Relaxed structures: Ba3Mg2Zr3Sb10

In Ba3Mg2Zr3Sb10, every Zr atom was replaced by Hf or Ta. Each began in the structure of Ba3Mg2Zr3Sb10, and the atoms and the lattice relaxed within its symmetry.

Ba3Mg2Ta3Sb10 (Amm2), held on the lattice of Ba3Mg2Zr3Sb10, relaxed in PBE (VASP):
{"group": "Amm2", "cell": {"a": 6.539, "b": 16.627, "c": 9.424}, "sites": [["Ba", "2b", 0.5, 0, 0.6378], ["Ba", "4d", 0, 0.19, 0.799], ["Mg", "4c", 0.248, 0, 0.9803], ["Sb", "2a", 0, 0, 0.7094], ["Sb", "2b", 0.5, 0, 0.2593], ["Sb", "4d", 0, 0.112, 0.1703], ["Sb", "4e", 0.5, 0.1524, 0.9076], ["Sb", "8f", 0.272, 0.1631, 0.4671], ["Ta", "2a", 0, 0, 0.4066], ["Ta", "4e", 0.5, 0.1991, 0.202]]}
